Magnetic moments of Ca7Mn4Ga4Sn9 (P4/m)

The starting structure is that of Ca7Ni4Sn13 (P4/m), with Ni replaced by Mn, and the Sn on one of its sites replaced by Ga.

Method
VASP relaxed the atoms and the lattice in PBE, with PBE PAW potentials (Ca_pv, Mn_pv, Ga_d, Sn_d), a 520 eV cutoff, Gaussian smearing of 0.1 eV and 3×3×6 k-points along the computed cell's own vectors. The spins are collinear and spin–orbit coupling is left out, so no moment has an orbital part. An atom's moment is the part within a sphere round it, so the atoms' moments needn't add up to the cell's. In a test, such moments on V to Ni lay typically 0.2 to 0.4 μB from measured ordered moments. In a test, a search of spin orders like the one below ended with antiparallel spins for three in four known antiferromagnets, and with parallel ones for seven in eight ferromagnets.

Computing times, on virtual CPUs of a shared Intel Xeon server
Method | k-points | Work | Runs | Total CPU time
PBE (VASP) | 3×3×6 | 1 cell of 24 atoms, relaxed | 5 | 7.3 h
A total includes any relaxation, mostly from another method's geometry, and further runs for band edges, spin states, other properties or references, whose cells and meshes can differ.

The PBE formation energy is against the pure elements, each relaxed by the same method, and has no fitted corrections. In a test on known compounds, such values lay typically 0.05 eV per atom from measured enthalpies, and over 0.18 in one case of ten. It doesn't show whether the crystal is stable against other compounds.

Results
Property | Method and value
Net spin moment of the 24-atom cell | PBE gives 11.12 μB
Formation energy | PBE gives −0.332 eV/atom
Volume | PBE gives 24.34 Å³ per atom

In PBE the state given has parallel spins, and no gap or one of under 0.1 eV. Its spins started with sizes of 4 μB on Mn. The crystal was first relaxed from a start with parallel spins, and two other patterns of signs were then tried at that geometry. The first state is the one given. The nearest other had antiparallel spins that don't cancel, with a net moment of 5.82 μB for this cell, and lay 10 meV per atom of Mn above it. So small a difference leaves the true order open. The relaxation kept the symmetry of the atoms and their starting spins. Any distortions of under 0.02 Å were then averaged out.

Structure
The crystal is tetragonal, P4/m (No. 83), with a = 11.106 Å, c = 4.736 Å. These and the sites are of the conventional cell, and the computed one has 24 atoms.

Element | Site | Position | Spin moment in PBE (μB)
Ca | 4j | 0.1615, 0.1805, 0 | −0.02
Ca | 1d | 1/2, 1/2, 1/2 | −0.08
Ca | 2e | 0, 1/2, 0 | −0.01
Mn | 4k | 0.2008, 0.4106, 1/2 | 2.96
Ga | 4k | 0.3638, 0.2477, 1/2 | −0.08
Sn | 4k | 0.2913, 0.0103, 1/2 | −0.05
Sn | 4j | 0.2976, 0.4485, 0 | −0.10
Sn | 1b | 0, 0, 1/2 | 0.04